Relaxed structures: In5Al3P3As5

One point defect at a time was put into In5Al3P3As5: P vacancy (next to 1 Al and 3 In); As vacancy (site 4 of 5). The perfect cell has 32 atoms. Its lattice was held, and the atoms relaxed.

In5Al3P3As5 (Pm), relaxed in r2SCAN:
{"group": "Pm", "cell": {"a": 7.17, "b": 4.137, "c": 13.6, "beta": 90.19}, "sites": [["Al", "1a", 0.8361, 0, 0.9966], ["Al", "1b", 0.6685, 0.5, 0.2441], ["Al", "1b", 0.6758, 0.5, 0.7601], ["As", "1a", 0.8159, 0, 0.3068], ["As", "1b", 0.3474, 0.5, 0.8099], ["As", "1b", 0.349, 0.5, 0.3076], ["As", "1b", 0.6713, 0.5, 0.5788], ["As", "1b", 0.6831, 0.5, 0.0619], ["In", "1a", 0.1576, 0, 0.7487], ["In", "1a", 0.1617, 0, 0.2436], ["In", "1a", 0.8328, 0, 0.5003], ["In", "1b", 0.33, 0.5, 0.0015], ["In", "1b", 0.3358, 0.5, 0.5024], ["P", "1a", 0.149, 0, 0.0559], ["P", "1a", 0.1652, 0, 0.561], ["P", "1a", 0.8208, 0, 0.8189]]}

In5Al3P3As5 (Pm), relaxed in PBEsol:
{"group": "Pm", "cell": {"a": 7.142, "b": 4.128, "c": 13.552, "beta": 90.19}, "sites": [["Al", "1a", 0.8368, 0, 0.9964], ["Al", "1b", 0.6682, 0.5, 0.244], ["Al", "1b", 0.6767, 0.5, 0.7605], ["As", "1a", 0.8155, 0, 0.3069], ["As", "1b", 0.3469, 0.5, 0.8098], ["As", "1b", 0.348, 0.5, 0.308], ["As", "1b", 0.6713, 0.5, 0.5787], ["As", "1b", 0.6833, 0.5, 0.0615], ["In", "1a", 0.1574, 0, 0.7484], ["In", "1a", 0.1614, 0, 0.2437], ["In", "1a", 0.8326, 0, 0.5002], ["In", "1b", 0.3299, 0.5, 0.0016], ["In", "1b", 0.3353, 0.5, 0.5026], ["P", "1a", 0.15, 0, 0.0561], ["P", "1a", 0.1651, 0, 0.5609], ["P", "1a", 0.8215, 0, 0.8187]]}

A neutral P vacancy (next to 1 Al and 3 In) in In5Al3P3As5 (Pm), 32-atom cell, spin-polarized, relaxed in r2SCAN:
31
Lattice="-7.1705 4.1369 -0.0122 7.1705 4.1369 0.0122 -0.023 4.1369 -13.6001" pbc="T T T"
Al 6.025 8.274 -13.53
Al -1.718 8.274 -13.398
As -4.75 6.16 -11.194
As 2.42 6.251 -11.182
P -1.316 4.137 -11.141
P -1.38 8.274 -11.071
In 1.138 4.137 -10.285
Al -2.422 6.161 -10.341
Al 4.749 6.249 -10.329
In 1.117 8.274 -10.161
As -2.374 6.156 -7.854
As 4.797 6.255 -7.842
P 1.22 4.137 -7.708
P 1.171 8.274 -7.602
In -4.776 6.223 -6.799
In 2.395 6.188 -6.787
In -1.239 8.274 -6.836
In -1.109 4.137 -6.736
As -1.286 8.274 -4.191
As -4.624 6.245 -4.136
As 2.546 6.165 -4.124
As -1.055 4.137 -4.045
Al -2.297 6.161 -3.363
Al 4.873 6.249 -3.351
In 1.201 8.274 -3.33
In 1.392 4.137 -2.764
As -2.261 2.035 -0.874
As -2.261 6.238 -0.874
P -6.073 4.137 -0.786
In 2.238 2.27 -0.277
In 2.238 6.004 -0.277

A neutral P vacancy (next to 1 Al and 3 In) in In5Al3P3As5 (Pm), 32-atom cell, spin-polarized, relaxed in PBEsol:
31
Lattice="-7.142 4.1281 -0.0121 7.142 4.1281 0.0121 -0.023 4.1281 -13.5517" pbc="T T T"
Al 6.01 8.256 -13.481
Al -1.67 8.256 -13.358
As -4.735 6.144 -11.166
As 2.407 6.24 -11.154
P -1.304 4.128 -11.098
P -1.36 8.256 -11.022
In 1.138 4.128 -10.255
Al -2.408 6.15 -10.311
Al 4.735 6.234 -10.299
In 1.117 8.256 -10.114
As -2.365 6.137 -7.823
As 4.777 6.247 -7.811
P 1.219 4.128 -7.688
P 1.168 8.256 -7.565
In -4.761 6.212 -6.772
In 2.381 6.172 -6.76
In -1.239 8.256 -6.818
In -1.097 4.128 -6.707
As -1.292 8.256 -4.183
As 2.514 6.143 -4.102
As -4.628 6.242 -4.114
As -1.045 4.128 -4.026
Al -2.297 6.147 -3.356
Al 4.845 6.237 -3.344
In 1.184 8.256 -3.319
In 1.373 4.128 -2.72
As -2.254 2.024 -0.871
As -2.254 6.232 -0.871
P -6.035 4.128 -0.784
In 2.23 2.27 -0.286
In 2.23 5.986 -0.286

A neutral As vacancy (site 4 of 5) in In5Al3P3As5 (Pm), 32-atom cell, spin-polarized, relaxed in r2SCAN:
31
Lattice="-7.1705 4.1369 -0.0122 7.1705 4.1369 0.0122 -0.023 4.1369 -13.6001" pbc="T T T"
In 2.277 6.205 -13.563
Al 6.165 8.01 -13.431
Al -1.005 8.537 -13.443
As -4.53 6.205 -11.324
P -1.215 4.109 -11.092
P -1.215 8.302 -11.092
As 2.503 6.205 -10.968
Al -2.291 6.205 -10.342
Al 4.863 6.205 -10.302
In 1.243 4.035 -10.223
In 1.243 8.376 -10.223
As -2.361 6.205 -7.85
As 4.73 6.205 -7.841
P 1.133 4.084 -7.65
P 1.133 8.327 -7.65
In 2.293 6.205 -6.896
In -1.25 4.101 -6.759
In -4.768 6.205 -6.8
In -1.25 8.309 -6.759
As 2.227 6.205 -4.253
As -4.76 6.205 -4.154
As -1.505 4.055 -4.087
As -1.505 8.356 -4.087
In 0.997 4.099 -3.289
Al -2.451 6.205 -3.323
In 0.997 8.312 -3.289
Al 4.411 6.205 -3.157
P -6.007 4.06 -0.761
As -2.326 6.205 -0.836
P 1.164 4.214 -0.749
In 2.964 6.205 -0.514

A neutral As vacancy (site 4 of 5) in In5Al3P3As5 (Pm), 32-atom cell, spin-polarized, relaxed in PBEsol:
31
Lattice="-7.142 4.1281 -0.0121 7.142 4.1281 0.0121 -0.023 4.1281 -13.5517" pbc="T T T"
In 2.262 6.192 -13.511
Al 6.148 8.002 -13.39
Al -0.994 8.51 -13.402
As -4.534 6.192 -11.296
P -1.217 4.107 -11.057
P -1.217 8.277 -11.057
As 2.478 6.192 -10.921
Al -2.294 6.192 -10.307
Al 4.844 6.192 -10.283
In 1.225 4.023 -10.181
In 1.225 8.362 -10.181
As -2.351 6.192 -7.817
As 4.709 6.192 -7.82
P 1.125 4.076 -7.619
P 1.125 8.308 -7.619
In 2.282 6.192 -6.872
In -4.753 6.192 -6.779
In -1.248 4.089 -6.732
In -1.248 8.296 -6.732
As 2.249 6.192 -4.231
As -1.493 4.038 -4.071
As -4.741 6.192 -4.143
As -1.493 8.346 -4.071
In 1.003 4.098 -3.286
Al -2.43 6.192 -3.324
In 1.003 8.287 -3.286
Al 4.419 6.192 -3.09
P -5.969 4.05 -0.764
P 1.173 4.206 -0.752
As -2.322 6.192 -0.839
In 2.931 6.192 -0.507
